Crystal record: LaScAu2O6 (P2/m)

LaScAu2O6 was built from ScAuO3 (Cmmm) by replacing 50% of the Sc by Ga in an ordered pattern, then replacing Ga by La.

We optimised the atoms and lattice with plane-wave r2SCAN in our DFT code, keeping the symmetry. We then ran the hybrid HSE06 (our DFT code) and the hybrid HISS+SOC (our DFT code) on the result. For comparison we relaxed it with PBEsol (our DFT code).

Computing times, on virtual CPUs of a shared AMD EPYC server
Method | k-points | One run
r2SCAN (our DFT code) | 5×4×9 | 82 s on 1 CPU
PBEsol (our DFT code) | 5×4×9 | 42 s on 1 CPU
r2SCAN+rVV10 (VASP) | 5×4×9 | not given
rMS-RPBEl (VASP) | 5×4×9 | not given
HSE06 (our DFT code) | 3×3×5 | 67 s on 1 CPU
HISS+SOC (our DFT code) | 3×3×5 | 5.5 min on 4 CPUs
One run is the wall time to compute the 10-atom cell from scratch, at fixed geometry with those k-points, plus any analysis of its bands, orbitals and charges, which differs between methods.

A machine-learned potential finds that this structure, once disturbed, distorts and gains at least 28 meV per atom. HISS is a doubly range-separated hybrid on PBE, with exact exchange only at middle range.

Property | Method and value
Band gap (eV) | r2SCAN gives 0.00, HSE06 gives 1.05, PBEsol gives 0.00, HISS+SOC gives 1.78
Formation energy (eV/atom) | r2SCAN gives −1.854, PBEsol gives −1.739
Volume per atom (Å³) | r2SCAN gives 14.40, PBEsol gives 14.24
Bulk modulus (GPa) | PBEsol gives 111
Shear modulus (GPa) | PBEsol gives 31
Debye temperature from elasticity (K) | PBEsol gives 276
Highest TO phonon at Γ (cm⁻¹) | PBEsol gives 725

It has no band gap in r2SCAN.

At 0 K, PBEsol finds it unstable, with imaginary vibration at the zone centre (down to 56i cm⁻¹).

The crystal is monoclinic (P2/m). Its primitive cell in POSCAR format:
LaScAu2O6
1.0
4.2967 -5.2583 0
4.0761 5.0813 0
0 0 3.3272
O La Sc Au
6 1 1 2
Direct
0.8467 0.0842 0.5
0.1533 0.9158 0.5
0.7939 0.5734 0
0.2061 0.4266 0
0.4854 0.802 0
0.5146 0.198 0
0 0.5 0.5
0.5 0 0.5
0 0 0
0.5 0.5 0

La has 6 O at 2.29 to 2.69 Å; Sc has 6 O at 2.09 to 2.30 Å; Au has 4 O at 1.95 to 2.10 Å.